Relaxed structures from a DFT study of interstitial P in CdS (P63mc)

They can include metastable forms and reference structures, such as a clean host or a free molecule. Learned potentials proposed many of the starting structures, and made any amorphous part.

A periodic cell (Cd24PS24, charge -1), relaxed in r2SCAN+rVV10:
49
Lattice="8.2872 0 -6.7361 -4.1436 7.1769 -6.7361 4.1436 7.1769 6.7361" pbc="T T T"
Cd 4.576 4.882 -10.1
Cd 2.033 8.263 -10.068
Cd 6.149 8.493 -10.061
S 4.232 4.859 -7.578
S 2.129 8.473 -7.546
S 6.195 8.482 -7.528
Cd 2.114 6.045 -6.852
Cd 8.301 2.447 -6.702
Cd 4.173 2.471 -6.734
Cd -2.084 6.05 -6.663
Cd 6.258 6.086 -6.685
Cd 8.275 9.668 -6.71
Cd 4.181 9.756 -6.597
P 6.924 13.396 -4.492
S 5.809 11.585 -4.401
S 2.158 5.829 -4.301
S 4.243 2.495 -4.199
S 8.238 2.471 -4.186
S -1.674 6.15 -4.18
S 6.316 6.26 -4.168
S -0.042 9.596 -4.24
S 8.532 9.639 -4.21
S 3.821 9.253 -4.148
Cd 2.197 1.279 -3.375
Cd 4.332 4.913 -3.415
Cd 8.267 4.863 -3.408
Cd 6.241 8.819 -3.446
Cd 0.16 4.673 -3.323
Cd 1.778 8.104 -3.331
Cd 3.656 11.706 -3.257
S 10.388 8.572 -0.972
S 0.123 11.986 -0.97
S 4.217 4.829 -0.869
S 8.396 4.902 -0.89
S 6.26 8.485 -0.905
S 2.075 1.249 -0.848
S 0.031 4.844 -0.808
S 2.035 8.387 -0.823
S 4.116 12.023 -0.807
Cd 10.523 6.173 -0.198
Cd 6.309 6.073 -0.128
Cd 4.145 9.598 -0.09
Cd 4.168 2.421 -0.036
Cd 2.14 5.999 -0.021
S 6.192 6.109 2.42
S 4.257 9.543 2.449
S 2.113 5.957 2.499
Cd 4.208 4.802 3.262
Cd 2.215 8.337 3.264

A periodic cell (Cd24PS24, charge +1), relaxed in r2SCAN+rVV10:
49
Lattice="8.2872 0 -6.7361 -4.1436 7.1769 -6.7361 4.1436 7.1769 6.7361" pbc="T T T"
P 3.094 6.672 -11.453
S 5.201 6.254 -11.052
Cd 6.082 8.558 -10.112
Cd 2.264 8.559 -9.989
S 6.171 8.442 -7.607
S 2.149 8.485 -7.507
S 4.154 4.781 -7.372
Cd 2.075 6.085 -6.79
Cd 6.218 6.09 -6.753
Cd 8.26 2.499 -6.738
Cd 4.211 9.751 -6.663
Cd 4.136 2.347 -6.599
S 2.182 5.998 -4.252
S 8.413 9.265 -4.307
S -0.024 9.406 -4.28
S 6.26 12.018 -4.343
S 8.324 2.748 -4.245
S 6.243 6.053 -4.236
S 4.219 2.343 -4.098
S 4.07 9.555 -4.149
Cd 0.124 11.813 -3.575
Cd 4.26 4.778 -3.399
Cd 8.373 5.073 -3.352
Cd 6.19 8.422 -3.408
Cd 2.047 8.335 -3.33
Cd 0.492 4.564 -3.225
Cd 4.014 11.93 -3.182
Cd 8.362 11.344 -2.992
S 0.066 11.899 -1.06
S 10.345 8.644 -1.015
S 4.189 4.808 -0.863
S 0.009 4.911 -0.854
S 6.245 8.439 -0.875
S 2.02 1.252 -0.834
S 8.4 4.936 -0.837
S 2.079 8.423 -0.827
S 4.085 12.082 -0.678
Cd 10.559 6.188 -0.412
Cd 4.134 2.407 -0.071
Cd 6.266 6.035 -0.083
Cd -0.035 9.61 -0.056
Cd 4.166 9.617 -0.107
Cd 2.14 6.038 -0.031
Cd 1.932 13.212 -0.025
S 4.283 9.578 2.429
S 2.251 5.966 2.478
S 6.283 5.979 2.455
Cd 2.285 8.331 3.248
Cd 6.275 8.305 3.386

A periodic cell (Cd24PS24, charge +1, atomic moments summing to 1.1 μB), relaxed in r2SCAN+rVV10:
49
Lattice="8.2872 0 -6.7361 -4.1436 7.1769 -6.7361 4.1436 7.1769 6.7361" pbc="T T T"
Cd 4.172 4.792 -10.034
Cd 1.685 8.179 -9.962
S 4.161 4.754 -7.523
S 2.056 8.349 -7.527
S 6.251 8.288 -7.489
Cd 4.165 9.553 -6.843
Cd 2.083 5.94 -6.723
Cd 6.237 5.889 -6.665
Cd -0.013 9.559 -6.685
Cd 6.238 13.153 -6.679
S 7.416 2.452 -4.716
S -2.064 5.917 -4.254
S 4.175 9.588 -4.299
S 3.993 2.383 -4.223
S 2.139 5.981 -4.2
S 6.202 6.022 -4.151
S 0.164 9.563 -4.172
S 8.241 9.62 -4.217
S 6.225 13.096 -4.165
P 9.17 2.881 -3.871
Cd 0.063 4.804 -3.441
Cd 2.222 8.351 -3.354
Cd 6.186 8.429 -3.374
Cd 4.129 11.913 -3.373
Cd -0.004 11.953 -3.352
Cd 4.174 4.739 -3.345
Cd -1.642 8.104 -3.212
Cd 8.343 5.295 -3.141
S 10.226 8.278 -0.967
S -0.001 4.797 -0.905
S 2.085 1.165 -0.812
S 4.141 4.741 -0.822
S 2.069 8.359 -0.833
S 6.172 8.351 -0.849
S -0.035 11.942 -0.833
S 4.154 11.947 -0.841
S 8.253 4.826 -0.704
Cd -0.08 2.333 -0.487
Cd 2.071 5.953 -0.063
Cd 2.059 13.107 -0.057
Cd 8.241 9.526 -0.019
Cd 0.014 9.563 0.001
Cd 4.129 9.562 -0.008
Cd 6.138 5.999 0.057
S 2.16 6.069 2.468
S 4.14 9.591 2.527
S 6.211 5.959 2.574
Cd 2.031 8.454 3.247
Cd 6.135 8.328 3.383

A periodic cell (Cd24PS24, charge +3), relaxed in r2SCAN+rVV10:
49
Lattice="8.2872 0 -6.7361 -4.1436 7.1769 -6.7361 4.1436 7.1769 6.7361" pbc="T T T"
P 4.159 7.196 -11.85
S 4.135 4.746 -7.486
S 2.038 8.375 -7.487
S 6.236 8.388 -7.489
Cd 2.081 5.98 -6.774
Cd 6.172 5.994 -6.763
Cd 4.135 9.529 -6.765
S 8.302 2.023 -4.267
S 2.052 6.043 -4.257
S -2.397 6.202 -4.259
S 6.584 13.37 -4.265
S 4.067 2.46 -4.239
S 6.181 5.95 -4.247
S 8.303 9.469 -4.229
S 0.12 9.64 -4.234
S 4.218 9.558 -4.249
Cd 2.051 1.228 -3.377
Cd 4.103 4.835 -3.378
Cd 6.226 8.327 -3.366
Cd 2.143 8.394 -3.371
Cd 0.295 4.632 -3.3
Cd 8.275 5.104 -3.294
Cd 3.841 11.776 -3.289
Cd 5.971 1.363 -3.178
Cd -1.791 8.551 -3.178
Cd 8.311 11.672 -3.181
S 4.115 4.788 -0.869
S -0.032 4.859 -0.856
S 6.211 8.345 -0.858
S 2.083 8.37 -0.862
S 2.079 1.224 -0.85
S 8.219 4.727 -0.847
S 10.327 8.349 -0.848
S 0.013 11.932 -0.842
S 4.198 11.914 -0.844
Cd -0.034 2.462 -0.221
Cd 10.299 5.907 -0.19
Cd 2.139 13.141 -0.204
Cd 4.109 2.439 -0.008
Cd 2.085 6.001 -0.038
Cd 6.158 5.976 -0.038
Cd 4.153 9.506 -0.023
Cd 8.259 9.504 -0.014
Cd 0.058 9.562 -0.004
S 2.101 5.925 2.494
S 6.242 6.04 2.495
S 4.098 9.559 2.508
Cd 4.19 4.828 3.37
Cd 2.083 8.31 3.361

A periodic cell (Cd24PS24, atomic moments summing to 0.6 μB), relaxed in r2SCAN+rVV10:
49
Lattice="8.2872 0 -6.7361 -4.1436 7.1769 -6.7361 4.1436 7.1769 6.7361" pbc="T T T"
P 2.952 6.564 -11.314
Cd 4.48 4.743 -10.111
Cd 6.205 8.455 -10.088
S 4.174 4.831 -7.614
S 6.2 8.43 -7.556
S 2.076 8.455 -7.53
Cd 2.099 6.038 -6.814
Cd 6.244 6.029 -6.762
Cd 4.137 2.45 -6.736
Cd 8.296 2.425 -6.698
Cd -2.097 6.037 -6.665
Cd 8.281 9.596 -6.733
Cd 4.159 9.66 -6.695
S 5.972 11.988 -4.541
S 2.158 5.942 -4.275
S 4.162 2.482 -4.205
S 8.337 2.531 -4.186
S -1.809 6.061 -4.16
S 6.264 6.095 -4.232
S 4.016 9.444 -4.178
S 0.009 9.578 -4.224
S 8.398 9.551 -4.21
Cd 2.127 1.252 -3.355
Cd 4.244 4.867 -3.369
Cd 8.318 4.902 -3.421
Cd 1.971 8.261 -3.354
Cd 6.231 8.501 -3.41
Cd 6.197 1.315 -3.3
Cd 0.168 4.75 -3.339
Cd 3.837 11.821 -3.225
S 0.127 11.93 -0.952
S 8.316 4.842 -0.897
S 6.234 8.435 -0.871
S 10.36 8.49 -0.887
S 2.062 1.223 -0.832
S 0.031 4.814 -0.82
S 4.182 4.824 -0.84
S 2.063 8.386 -0.831
S 4.13 12.004 -0.768
Cd 10.48 6.031 -0.349
Cd 6.265 6.039 -0.064
Cd 4.122 2.431 -0.01
Cd 2.106 6.004 -0.004
Cd 4.145 9.577 -0.034
S 2.146 6.019 2.523
S 6.227 6.071 2.47
S 4.216 9.585 2.496
Cd 4.209 4.79 3.264
Cd 2.173 8.394 3.328

A periodic cell (Cd24PS24, charge +2, atomic moments summing to 0.5 μB), relaxed in r2SCAN+rVV10:
49
Lattice="8.2872 0 -6.7361 -4.1436 7.1769 -6.7361 4.1436 7.1769 6.7361" pbc="T T T"
P 3.329 6.789 -11.28
S 5.364 6.244 -10.992
Cd 6.183 8.64 -10.078
S 2.126 8.409 -7.556
S 6.191 8.444 -7.594
S 4.163 4.731 -7.45
Cd 8.258 2.493 -6.758
Cd 2.076 6.006 -6.849
Cd 6.188 6.082 -6.776
Cd 4.169 9.648 -6.686
Cd 4.149 2.315 -6.627
S 6.355 12.251 -4.426
S 8.423 2.796 -4.27
S 2.15 6.033 -4.315
S 6.184 6.06 -4.264
S 8.427 9.213 -4.3
S 0.054 9.44 -4.283
S 4.141 9.62 -4.17
S 4.185 2.371 -4.127
Cd 0.12 11.827 -3.505
Cd 4.19 4.81 -3.412
Cd 8.336 5.145 -3.389
Cd 2.123 8.353 -3.351
Cd 6.195 8.409 -3.383
Cd 2.087 1.181 -3.345
Cd 0.426 4.659 -3.271
Cd 6.418 1.711 -3.242
Cd 3.976 11.957 -3.239
Cd 8.492 11.287 -3.056
S 0.044 11.894 -0.966
S 4.121 4.791 -0.883
S 8.21 4.818 -0.885
S -0.043 4.89 -0.882
S 2.104 8.364 -0.852
S 6.233 8.436 -0.863
S 2.025 1.261 -0.826
S 10.372 8.404 -0.835
S 4.082 12.031 -0.738
Cd 10.368 5.926 -0.388
Cd 4.152 2.403 -0.072
Cd 6.159 6.042 -0.072
Cd 0.028 9.55 -0.064
Cd 4.147 9.582 -0.068
Cd 1.972 13.227 -0.086
Cd 2.082 5.995 0.002
S 2.254 5.977 2.511
S 6.245 6.027 2.465
S 4.212 9.625 2.47
Cd 2.296 8.309 3.387

A periodic cell (Cd24PS24, charge -3), relaxed in r2SCAN+rVV10:
49
Lattice="8.2872 0 -6.7361 -4.1436 7.1769 -6.7361 4.1436 7.1769 6.7361" pbc="T T T"
P 4.139 7.182 -11.805
Cd 4.169 5.078 -10.271
Cd 2.337 8.255 -10.277
Cd 6.018 8.253 -10.293
S 4.151 4.845 -7.663
S 6.204 8.337 -7.672
S 2.144 8.372 -7.675
Cd 1.983 5.942 -6.929
Cd 6.308 5.936 -6.87
Cd 4.182 9.666 -6.903
Cd 4.156 2.46 -6.842
Cd 8.328 2.214 -6.425
Cd -2.238 6.054 -6.423
Cd 6.348 13.263 -6.374
S 4.326 2.356 -4.297
S 2.293 5.87 -4.342
S 6.288 6.209 -4.295
S -0.08 9.491 -4.304
S 3.98 9.476 -4.324
S 8.289 9.749 -4.299
S 8.351 3 -3.877
S -1.525 5.723 -3.889
S 5.711 12.86 -3.821
Cd 4.397 4.754 -3.485
Cd 1.951 8.216 -3.49
Cd 6.188 8.605 -3.472
Cd 0.471 4.538 -3.192
Cd 8.396 5.322 -3.192
Cd 3.666 11.721 -3.195
S 2.182 1.206 -0.941
S 4.227 4.801 -0.932
S 2.056 8.31 -0.932
S 6.186 8.44 -0.916
S 10.319 8.446 -0.939
S -0.041 11.894 -0.933
S 0.119 4.604 -0.68
S 8.407 4.98 -0.676
S 3.92 11.953 -0.677
Cd 4.219 2.376 -0.111
Cd -0.028 9.543 -0.107
Cd 2.13 5.937 -0.021
Cd 6.244 6.049 -0.019
Cd 4.087 9.549 -0.007
S 5.996 5.925 2.478
S 2.174 6.264 2.467
S 4.357 9.442 2.488
Cd 3.945 4.681 3.332
Cd 6.455 8.262 3.319
Cd 2.111 8.658 3.332

A periodic cell (Cd24PS24, charge +3), relaxed in HSE06:
49
Lattice="8.2872 0 -6.7361 -4.1436 7.1769 -6.7361 4.1436 7.1769 6.7361" pbc="T T T"
P 4.158 7.194 -11.871
S 4.137 4.744 -7.491
S 2.037 8.377 -7.493
S 6.239 8.39 -7.495
Cd 2.078 5.977 -6.773
Cd 6.183 5.992 -6.764
Cd 4.136 9.537 -6.764
S 8.299 1.999 -4.273
S 2.054 6.039 -4.251
S -2.418 6.209 -4.267
S 6.602 13.379 -4.27
S 4.066 2.452 -4.231
S 6.183 5.953 -4.243
S 8.304 9.472 -4.224
S 0.112 9.639 -4.226
S 4.211 9.558 -4.245
Cd 2.047 1.224 -3.376
Cd 4.104 4.831 -3.376
Cd 6.224 8.329 -3.363
Cd 2.139 8.394 -3.367
Cd 0.302 4.627 -3.296
Cd 8.276 5.113 -3.29
Cd 3.833 11.773 -3.284
Cd 5.968 1.362 -3.18
Cd -1.792 8.547 -3.18
Cd 8.311 11.669 -3.181
S 2.076 1.224 -0.852
S -0.022 4.841 -0.855
S 4.112 4.789 -0.865
S 6.212 8.342 -0.854
S 10.329 8.346 -0.852
S 2.086 8.373 -0.858
S 8.232 4.741 -0.846
S 0.016 11.937 -0.846
S 4.183 11.923 -0.843
Cd -0.033 2.448 -0.231
Cd 10.312 5.914 -0.202
Cd 2.128 13.149 -0.216
Cd 4.103 2.438 -0.004
Cd 2.084 6.005 -0.034
Cd 6.159 5.973 -0.034
Cd 4.157 9.512 -0.022
Cd 8.263 9.499 -0.01
Cd 0.061 9.569 -0.003
S 2.1 5.931 2.5
S 6.24 6.035 2.501
S 4.103 9.56 2.51
Cd 4.189 4.827 3.368
Cd 2.086 8.313 3.36

A periodic cell (Cd24PS24, charge +2, net moment 1 μB), relaxed in HSE06:
49
Lattice="8.2872 0 -6.7361 -4.1436 7.1769 -6.7361 4.1436 7.1769 6.7361" pbc="T T T"
P 3.319 6.809 -11.281
S 5.351 6.263 -11.015
Cd 6.187 8.649 -10.071
S 2.119 8.421 -7.556
S 6.189 8.45 -7.587
S 4.162 4.722 -7.456
Cd 8.265 2.479 -6.763
Cd 2.075 6.011 -6.849
Cd 6.189 6.08 -6.772
Cd 4.16 9.66 -6.694
S 6.356 12.263 -4.435
S 8.408 2.751 -4.273
S 2.155 6.03 -4.308
S 6.192 6.049 -4.255
S 8.417 9.231 -4.281
S 0.049 9.473 -4.276
S 4.15 9.622 -4.18
S 4.188 2.38 -4.131
Cd 0.111 11.852 -3.499
Cd 4.189 4.809 -3.405
Cd 8.332 5.1 -3.4
Cd 2.124 8.363 -3.363
Cd 6.191 8.399 -3.375
Cd 2.1 1.181 -3.347
Cd 3.981 11.954 -3.258
Cd 6.401 1.712 -3.238
Cd 0.476 4.624 -3.246
Cd 8.473 11.312 -3.064
S 0.037 11.893 -0.965
S 4.131 4.791 -0.877
S 8.22 4.834 -0.89
S -0.03 4.877 -0.869
S 2.105 8.371 -0.86
S 6.227 8.426 -0.851
S 2.033 1.258 -0.835
S 10.378 8.39 -0.828
S 4.081 12.037 -0.763
Cd 10.374 5.921 -0.388
Cd 4.148 2.407 -0.069
Cd 6.165 6.035 -0.061
Cd 0.031 9.553 -0.056
Cd 4.147 9.589 -0.062
Cd 1.962 13.228 -0.114
Cd 2.092 5.999 -0.004
Cd 8.293 9.482 0.11
S 2.233 5.976 2.509
S 6.248 6.027 2.475
S 4.217 9.604 2.484
Cd 2.285 8.301 3.39

A periodic cell (Cd24PS24, charge +1), relaxed in HSE06:
49
Lattice="8.2872 0 -6.7361 -4.1436 7.1769 -6.7361 4.1436 7.1769 6.7361" pbc="T T T"
P 3.084 6.681 -11.453
S 5.185 6.263 -11.07
Cd 6.082 8.559 -10.105
S 6.17 8.449 -7.599
S 2.146 8.482 -7.509
S 4.154 4.774 -7.379
Cd 2.079 6.083 -6.782
Cd 6.217 6.091 -6.753
Cd 8.264 2.507 -6.742
Cd 4.206 9.76 -6.665
Cd 4.143 2.341 -6.6
S 8.328 2.723 -4.253
S 8.403 9.277 -4.303
S -0.029 9.416 -4.279
S 6.273 12.023 -4.322
S 2.179 5.99 -4.239
S 6.244 6.043 -4.233
S 4.081 9.562 -4.151
S 4.218 2.342 -4.105
Cd 0.117 11.819 -3.566
Cd 4.258 4.772 -3.398
Cd 8.372 5.048 -3.356
Cd 6.188 8.412 -3.403
Cd 6.406 1.397 -3.252
Cd 2.05 8.336 -3.342
Cd 0.489 4.559 -3.229
Cd 4.017 11.932 -3.195
Cd 8.372 11.35 -2.998
S 0.068 11.905 -1.053
S 10.36 8.623 -1
S 4.192 4.809 -0.861
S 0.012 4.915 -0.865
S 6.242 8.441 -0.867
S 2.017 1.252 -0.837
S 8.403 4.947 -0.84
S 2.083 8.421 -0.837
S 4.087 12.084 -0.695
Cd 10.565 6.181 -0.401
Cd 4.132 2.405 -0.075
Cd 6.268 6.038 -0.078
Cd -0.029 9.614 -0.057
Cd 4.164 9.62 -0.102
Cd 2.141 6.038 -0.034
Cd 1.934 13.215 -0.038
S 4.279 9.572 2.44
S 2.241 5.966 2.477
S 6.279 5.978 2.463
Cd 2.276 8.328 3.251
Cd 6.275 8.305 3.386

A periodic cell (Cd24PS24, net moment 1 μB), relaxed in HSE06:
49
Lattice="8.2872 0 -6.7361 -4.1436 7.1769 -6.7361 4.1436 7.1769 6.7361" pbc="T T T"
P 2.95 6.571 -11.308
Cd 4.476 4.734 -10.105
Cd 6.202 8.451 -10.084
S 4.176 4.831 -7.609
S 6.199 8.434 -7.551
S 2.072 8.447 -7.533
Cd 2.098 6.033 -6.806
Cd 6.244 6.031 -6.765
Cd 4.144 2.446 -6.739
Cd 8.295 2.423 -6.7
Cd -2.092 6.038 -6.669
Cd 4.153 9.66 -6.699
S 5.977 11.999 -4.532
S 2.152 5.947 -4.263
S 4.159 2.479 -4.207
S 8.342 2.523 -4.192
S -1.833 6.057 -4.165
S 6.264 6.088 -4.234
S 4.034 9.461 -4.181
S 0.006 9.576 -4.221
S 8.389 9.556 -4.22
Cd 2.128 1.243 -3.356
Cd 4.241 4.865 -3.372
Cd 8.32 4.895 -3.423
Cd 1.984 8.274 -3.361
Cd 6.233 8.496 -3.407
Cd 6.199 1.332 -3.297
Cd 0.155 4.754 -3.344
Cd 3.845 11.823 -3.231
S 8.315 4.844 -0.896
S 6.233 8.439 -0.867
S 10.366 8.477 -0.888
S 0.124 11.938 -0.943
S 2.063 1.226 -0.832
S 0.034 4.813 -0.823
S 4.182 4.824 -0.84
S 2.068 8.383 -0.837
S 4.13 12.001 -0.778
Cd 10.478 6.024 -0.349
Cd 6.265 6.043 -0.063
Cd 4.124 2.429 -0.008
Cd 2.106 6.004 -0.003
Cd -0.004 9.597 -0.006
Cd 4.145 9.58 -0.031
S 2.149 6.02 2.527
S 6.226 6.06 2.473
S 4.217 9.584 2.502
Cd 4.208 4.785 3.269
Cd 2.169 8.399 3.325

A periodic cell (Cd24PS24, charge -1), relaxed in HSE06:
49
Lattice="8.2872 0 -6.7361 -4.1436 7.1769 -6.7361 4.1436 7.1769 6.7361" pbc="T T T"
Cd 4.559 4.877 -10.096
Cd 2.043 8.279 -10.07
Cd 6.152 8.493 -10.058
S 4.237 4.866 -7.574
S 2.113 8.458 -7.546
S 6.203 8.491 -7.527
Cd 2.11 6.034 -6.844
Cd 8.304 2.445 -6.707
Cd 4.184 2.473 -6.742
Cd -2.074 6.053 -6.667
Cd 6.267 6.092 -6.698
Cd 8.283 9.675 -6.717
Cd 4.176 9.756 -6.61
P 6.911 13.385 -4.485
S 5.798 11.574 -4.405
S 2.145 5.848 -4.287
S 4.234 2.482 -4.205
S 8.257 2.476 -4.194
S -1.702 6.144 -4.182
S 6.311 6.225 -4.18
S 3.853 9.293 -4.156
S -0.041 9.591 -4.236
S 8.516 9.651 -4.221
Cd 2.189 1.264 -3.377
Cd 4.313 4.905 -3.414
Cd 8.282 4.864 -3.403
Cd 6.249 8.8 -3.436
Cd 0.147 4.674 -3.334
Cd 1.811 8.136 -3.342
Cd 3.668 11.712 -3.254
S 10.397 8.554 -0.967
S 0.134 11.994 -0.962
S 4.218 4.834 -0.866
S 8.386 4.907 -0.884
S 6.26 8.496 -0.888
S 2.079 1.254 -0.849
S 0.038 4.839 -0.818
S 2.036 8.382 -0.832
S 4.115 12.014 -0.807
Cd 10.524 6.158 -0.192
Cd 6.306 6.082 -0.12
Cd 4.14 9.595 -0.084
Cd 4.167 2.426 -0.031
Cd 2.139 6 -0.022
S 6.184 6.091 2.427
S 2.122 5.969 2.498
S 4.253 9.539 2.455
Cd 4.2 4.797 3.269
Cd 2.201 8.348 3.263

A periodic cell (Cd24PS24, charge +1, net moment 2 μB), relaxed in HSE06:
49
Lattice="8.2872 0 -6.7361 -4.1436 7.1769 -6.7361 4.1436 7.1769 6.7361" pbc="T T T"
Cd 4.166 4.794 -10.038
Cd 1.69 8.18 -9.963
S 4.161 4.755 -7.527
S 2.053 8.348 -7.531
S 6.252 8.294 -7.499
Cd 4.164 9.551 -6.835
Cd 2.082 5.941 -6.721
Cd 6.236 5.895 -6.668
Cd -0.016 9.558 -6.685
Cd 6.237 13.154 -6.682
S 7.421 2.456 -4.717
S 4.176 9.583 -4.286
S 4.006 2.379 -4.221
S -2.06 5.916 -4.246
S 2.136 5.982 -4.198
S 6.198 6.018 -4.152
S 0.148 9.563 -4.171
S 8.249 9.618 -4.216
S 6.218 13.102 -4.168
P 9.173 2.875 -3.88
Cd 0.063 4.801 -3.441
Cd 2.212 8.355 -3.356
Cd 6.192 8.426 -3.374
Cd 4.127 11.913 -3.374
Cd -0.004 11.954 -3.351
Cd 4.17 4.737 -3.34
Cd -1.63 8.095 -3.206
Cd 8.336 5.3 -3.145
S 10.233 8.287 -0.96
S -0.003 4.797 -0.907
S 2.078 1.168 -0.82
S 4.139 4.743 -0.816
S 6.171 8.348 -0.847
S 2.074 8.361 -0.834
S -0.031 11.944 -0.831
S 4.15 11.951 -0.839
S 8.262 4.821 -0.72
Cd -0.08 2.339 -0.489
Cd 2.068 5.953 -0.059
Cd 2.058 13.113 -0.053
Cd 8.239 9.527 -0.019
Cd 0.016 9.565 0
Cd 4.133 9.564 -0.005
Cd 6.147 5.993 0.053
S 2.15 6.055 2.475
S 4.137 9.588 2.532
S 6.21 5.961 2.571
Cd 2.033 8.445 3.249
Cd 6.139 8.33 3.377

A periodic cell (Cd24PS24, charge -3), relaxed in HSE06:
49
Lattice="8.2872 0 -6.7361 -4.1436 7.1769 -6.7361 4.1436 7.1769 6.7361" pbc="T T T"
P 4.141 7.184 -11.788
Cd 4.167 5.06 -10.262
Cd 2.321 8.263 -10.264
Cd 6.03 8.262 -10.276
S 4.158 4.841 -7.651
S 6.201 8.346 -7.652
S 2.138 8.367 -7.659
Cd 1.987 5.935 -6.925
Cd 6.315 5.939 -6.872
Cd 4.174 9.67 -6.897
Cd 8.335 2.216 -6.435
Cd -2.238 6.051 -6.432
Cd 6.351 13.271 -6.385
S 4.307 2.359 -4.298
S 2.28 5.864 -4.33
S 6.294 6.204 -4.291
S -0.072 9.503 -4.306
S 3.979 9.489 -4.313
S 8.296 9.731 -4.3
S 8.35 2.958 -3.895
S -1.564 5.741 -3.902
S 5.743 12.885 -3.841
Cd 4.397 4.757 -3.488
Cd 1.951 8.215 -3.492
Cd 6.183 8.604 -3.477
Cd 0.43 4.555 -3.214
Cd 8.388 5.277 -3.207
Cd 3.707 11.746 -3.211
S 2.191 1.202 -0.934
S 4.224 4.801 -0.933
S 2.06 8.314 -0.934
S 6.189 8.436 -0.92
S 10.32 8.458 -0.932
S -0.047 11.89 -0.929
S 0.129 4.614 -0.696
S 8.402 4.984 -0.687
S 3.927 11.945 -0.691
Cd 4.216 2.378 -0.112
Cd -0.024 9.547 -0.108
Cd 8.3 9.633 -0.106
Cd 2.132 5.943 -0.015
Cd 6.242 6.047 -0.018
Cd 4.094 9.548 -0.005
S 6.011 5.918 2.479
S 2.156 6.249 2.474
S 4.356 9.451 2.49
Cd 3.946 4.691 3.336
Cd 6.448 8.253 3.328
Cd 2.121 8.65 3.339

A periodic cell (Cd24PS24, charge +3), relaxed in DD-RSH-CAM:
49
Lattice="8.2872 0 -6.7361 -4.1436 7.1769 -6.7361 4.1436 7.1769 6.7361" pbc="T T T"
P 4.158 7.194 -11.867
S 4.138 4.743 -7.489
S 2.035 8.377 -7.491
S 6.24 8.392 -7.494
Cd 2.079 5.977 -6.771
Cd 6.183 5.993 -6.763
Cd 4.135 9.536 -6.763
S 8.299 1.991 -4.276
S 2.051 6.039 -4.25
S -2.425 6.213 -4.269
S 6.608 13.383 -4.272
S 4.064 2.453 -4.229
S 6.185 5.95 -4.243
S 8.305 9.47 -4.222
S 0.115 9.64 -4.225
S 4.213 9.561 -4.245
Cd 2.045 1.225 -3.375
Cd 4.103 4.833 -3.378
Cd 6.223 8.327 -3.365
Cd 2.141 8.393 -3.37
Cd 0.284 4.638 -3.302
Cd 8.275 5.092 -3.296
Cd 3.852 11.783 -3.29
Cd 5.97 1.362 -3.18
Cd -1.793 8.547 -3.181
Cd 8.31 11.671 -3.181
S -0.023 4.844 -0.857
S 4.111 4.789 -0.866
S 6.212 8.341 -0.854
S 2.087 8.374 -0.859
S 2.074 1.223 -0.85
S 8.23 4.739 -0.849
S 10.331 8.345 -0.849
S 0.016 11.939 -0.843
S 4.186 11.922 -0.845
Cd -0.033 2.449 -0.23
Cd 10.311 5.913 -0.2
Cd 2.13 13.149 -0.214
Cd 4.103 2.438 -0.003
Cd 2.083 6.005 -0.033
Cd 6.159 5.972 -0.033
Cd 4.157 9.512 -0.022
Cd 8.263 9.499 -0.009
Cd 0.061 9.569 -0.001
S 2.098 5.928 2.502
S 6.243 6.035 2.502
S 4.101 9.563 2.512
Cd 4.189 4.829 3.368
Cd 2.087 8.311 3.361

A periodic cell (Cd24PS24, charge +2, net moment 1 μB), relaxed in DD-RSH-CAM:
49
Lattice="8.2872 0 -6.7361 -4.1436 7.1769 -6.7361 4.1436 7.1769 6.7361" pbc="T T T"
P 3.327 6.804 -11.277
S 5.352 6.261 -11.012
Cd 6.187 8.646 -10.071
S 2.12 8.419 -7.554
S 6.188 8.451 -7.587
S 4.162 4.72 -7.454
Cd 8.264 2.482 -6.765
Cd 2.076 6.01 -6.848
Cd 6.187 6.08 -6.771
Cd 4.16 9.66 -6.691
S 6.366 12.264 -4.44
S 8.41 2.751 -4.274
S 2.154 6.03 -4.309
S 6.19 6.048 -4.255
S 8.419 9.225 -4.28
S 0.05 9.468 -4.278
S 4.151 9.629 -4.177
S 4.185 2.378 -4.127
Cd 0.114 11.849 -3.501
Cd 4.187 4.809 -3.406
Cd 8.331 5.101 -3.402
Cd 2.127 8.363 -3.364
Cd 6.19 8.398 -3.377
Cd 2.097 1.18 -3.347
Cd 0.463 4.633 -3.253
Cd 3.99 11.963 -3.259
Cd 6.4 1.72 -3.234
Cd 8.477 11.311 -3.066
S 0.038 11.894 -0.967
S 4.129 4.79 -0.878
S 8.216 4.831 -0.892
S -0.033 4.879 -0.871
S 2.104 8.37 -0.859
S 6.229 8.428 -0.853
S 2.031 1.258 -0.835
S 10.376 8.389 -0.826
S 4.08 12.038 -0.761
Cd 10.371 5.917 -0.39
Cd 4.148 2.406 -0.071
Cd 6.163 6.037 -0.063
Cd 0.031 9.553 -0.055
Cd 4.146 9.589 -0.063
Cd 1.962 13.229 -0.111
Cd 2.09 5.999 -0.002
Cd 8.293 9.482 0.113
S 2.236 5.973 2.512
S 6.249 6.027 2.474
S 4.216 9.607 2.483
Cd 2.288 8.299 3.39
